Relaxed structures: VN

Hydrostatic pressure was applied to VN. The atoms and the lattice relaxed at each pressure.

VN (Fm-3m), unstable to distortion according to a learned potential, relaxed in r2SCAN-L (VASP):
{"group": "Fm-3m", "cell": {"a": 4.116}, "sites": [["N", "4b", 0, 0, 0.5], ["V", "4a", 0, 0, 0]]}

VN (Fm-3m), unstable to distortion according to a learned potential, relaxed in rSCAN (GPAW):
{"group": "Fm-3m", "cell": {"a": 4.107}, "sites": [["N", "4b", 0, 0, 0.5], ["V", "4a", 0, 0, 0]]}

VN (Fm-3m), at 4 GPa, relaxed in r2SCAN (VASP):
{"group": "Fm-3m", "cell": {"a": 4.09}, "sites": [["N", "4b", 0, 0, 0.5], ["V", "4a", 0, 0, 0]]}

VN (Fm-3m), at 4 GPa, relaxed in PBEsol (ABINIT):
{"group": "Fm-3m", "cell": {"a": 4.058}, "sites": [["N", "4b", 0, 0, 0.5], ["V", "4a", 0, 0, 0]]}

VN (Fm-3m), at 4 GPa, relaxed in LDA (GPAW):
{"group": "Fm-3m", "cell": {"a": 4.03}, "sites": [["N", "4b", 0, 0, 0.5], ["V", "4a", 0, 0, 0]]}

VN (Fm-3m), at 4 GPa, relaxed in r2SCAN-L (VASP):
{"group": "Fm-3m", "cell": {"a": 4.099}, "sites": [["N", "4b", 0, 0, 0.5], ["V", "4a", 0, 0, 0]]}

VN (Fm-3m), at 4 GPa, relaxed in rSCAN (GPAW):
{"group": "Fm-3m", "cell": {"a": 4.091}, "sites": [["N", "4b", 0, 0, 0.5], ["V", "4a", 0, 0, 0]]}

VN (Fm-3m), at 8 GPa, relaxed in r2SCAN (VASP):
{"group": "Fm-3m", "cell": {"a": 4.075}, "sites": [["N", "4b", 0, 0, 0.5], ["V", "4a", 0, 0, 0]]}

VN (Fm-3m), at 8 GPa, relaxed in PBEsol (ABINIT):
{"group": "Fm-3m", "cell": {"a": 4.044}, "sites": [["N", "4b", 0, 0, 0.5], ["V", "4a", 0, 0, 0]]}

VN (Fm-3m), at 8 GPa, relaxed in LDA (GPAW):
{"group": "Fm-3m", "cell": {"a": 4.016}, "sites": [["N", "4b", 0, 0, 0.5], ["V", "4a", 0, 0, 0]]}

VN (Fm-3m), at 8 GPa, relaxed in r2SCAN-L (VASP):
{"group": "Fm-3m", "cell": {"a": 4.083}, "sites": [["N", "4b", 0, 0, 0.5], ["V", "4a", 0, 0, 0]]}

VN (Fm-3m), at 8 GPa, relaxed in rSCAN (GPAW):
{"group": "Fm-3m", "cell": {"a": 4.076}, "sites": [["N", "4b", 0, 0, 0.5], ["V", "4a", 0, 0, 0]]}

VN (Fm-3m), at 12 GPa, relaxed in r2SCAN (VASP):
{"group": "Fm-3m", "cell": {"a": 4.061}, "sites": [["N", "4b", 0, 0, 0.5], ["V", "4a", 0, 0, 0]]}

VN (Fm-3m), at 12 GPa, relaxed in PBEsol (ABINIT):
{"group": "Fm-3m", "cell": {"a": 4.03}, "sites": [["N", "4b", 0, 0, 0.5], ["V", "4a", 0, 0, 0]]}

VN (Fm-3m), at 12 GPa, relaxed in LDA (GPAW):
{"group": "Fm-3m", "cell": {"a": 4.003}, "sites": [["N", "4b", 0, 0, 0.5], ["V", "4a", 0, 0, 0]]}

VN (Fm-3m), at 12 GPa, relaxed in r2SCAN-L (VASP):
{"group": "Fm-3m", "cell": {"a": 4.068}, "sites": [["N", "4b", 0, 0, 0.5], ["V", "4a", 0, 0, 0]]}

VN (Fm-3m), at 12 GPa, relaxed in rSCAN (GPAW):
{"group": "Fm-3m", "cell": {"a": 4.062}, "sites": [["N", "4b", 0, 0, 0.5], ["V", "4a", 0, 0, 0]]}

VN (Fm-3m), at 16 GPa, relaxed in r2SCAN (VASP):
{"group": "Fm-3m", "cell": {"a": 4.047}, "sites": [["N", "4b", 0, 0, 0.5], ["V", "4a", 0, 0, 0]]}

VN (Fm-3m), at 16 GPa, relaxed in PBEsol (ABINIT):
{"group": "Fm-3m", "cell": {"a": 4.016}, "sites": [["N", "4b", 0, 0, 0.5], ["V", "4a", 0, 0, 0]]}

VN (Fm-3m), at 16 GPa, relaxed in LDA (GPAW):
{"group": "Fm-3m", "cell": {"a": 3.99}, "sites": [["N", "4b", 0, 0, 0.5], ["V", "4a", 0, 0, 0]]}

VN (Fm-3m), at 16 GPa, relaxed in r2SCAN-L (VASP):
{"group": "Fm-3m", "cell": {"a": 4.053}, "sites": [["N", "4b", 0, 0, 0.5], ["V", "4a", 0, 0, 0]]}

VN (Fm-3m), at 16 GPa, relaxed in rSCAN (GPAW):
{"group": "Fm-3m", "cell": {"a": 4.048}, "sites": [["N", "4b", 0, 0, 0.5], ["V", "4a", 0, 0, 0]]}
